Ge5STe4 (R3m)

This crystal was derived from Cd5STe4 (R3m) by replacing Cd by Ge.

Method
The geometry is from HSE06 (our DFT code, 420 eV cutoff) under symmetry constraints. Values from r2SCAN (our DFT code) and the machine-learned potential PET-OMat-S follow a separate relaxation.

Computing times, on virtual CPUs of a shared AMD EPYC server
Method | k-points | One run
HSE06 (our DFT code) | 4×4×4 | 76 s on 4 CPUs
r2SCAN (our DFT code) | 8×8×8 | 2.8 min on 2 CPUs
HLE17 (VASP) | 8×8×8 | not given
r2SCAN+rVV10 (our DFT code) | 8×8×8 | 80 s on 2 CPUs
PET-OMat-S | n/a | under 1 s on 1 CPU
One run is the wall time to compute the 10-atom cell from scratch, at fixed geometry with those k-points, plus any analysis of its bands, orbitals and charges, which differs between methods. Semilocal runs correct the energies, forces and stresses of HSE06 (our DFT code) for a coarse k-mesh, and a single run's time leaves them out.

An atom moved by 1.1 Å as the cell relaxed, so its bonds may not be those that it was built with. The cell's proportions changed by 55% as it relaxed. Relaxed with PBEsol (VASP) in place of PBEsol (our DFT code), this cell has proportions that differ by 3%, so its geometry is uncertain. Spin-orbit coupling is left out of the properties listed below, though the crystal holds Te. The formation energy's elemental references include the S8 molecule. The HSE06 k-mesh is coarse, which can put its gap about 0.05 eV off. A review of the runs doubts the band gap and volume per atom from PBEsol (our DFT code), as the cell may not be fully relaxed.

Properties
Method | Band gap (eV) | Formation energy (eV/atom) | Volume per atom (Å³) | Highest phonon at Γ (cm⁻¹)
HSE06 | 1.00 | −0.012 | 36.70 | 298
r2SCAN | 0.64 | 0.008 | 34.92 | 290
PET-OMat-S | n/a | −0.035 | 39.23 | 273

In HSE06 the gap is indirect. In VASP, PBEsol gives a band gap of 0.15 eV (while in our DFT code it gives 0.00 eV) and a volume per atom of 31.78 Å³ (while in our DFT code it gives 30.95 Å³). PBEsol in our DFT code disagrees on the band gap, giving 0.00 eV. r2SCAN+rVV10 in our DFT code disagrees on the band gap, giving 0.36 eV.

Stability
The polar vibrations of monochalcogenides of Ge, Sn or Pb are sensitive to the pseudopotential, the basis and, with a narrow gap or none, the k-mesh. Under one functional, two programs can differ on them by tens of cm⁻¹, and even on whether the cell is stable, so a difference between methods needn't come from the functional. At 0 K, HSE06 finds a vibration that is very soft or unstable.

Structure
The crystal is trigonal (R3m). Its primitive cell in POSCAR format:
Ge5STe4
1.0
3.3431 0 -1.9302
0 0 -3.8603
1.1144 28.4409 1.9302
S Ge Te
1 5 4
Direct
0.6632 0.6736 0.0104
0.983 0.034 0.051
0.8036 0.3929 0.5893
0.6192 0.7617 0.1425
0.3956 0.2088 0.8132
0.2113 0.5775 0.3662
0.8597 0.2806 0.4208
0.452 0.096 0.6439
0.2677 0.4646 0.1969
0.0441 0.9118 0.8677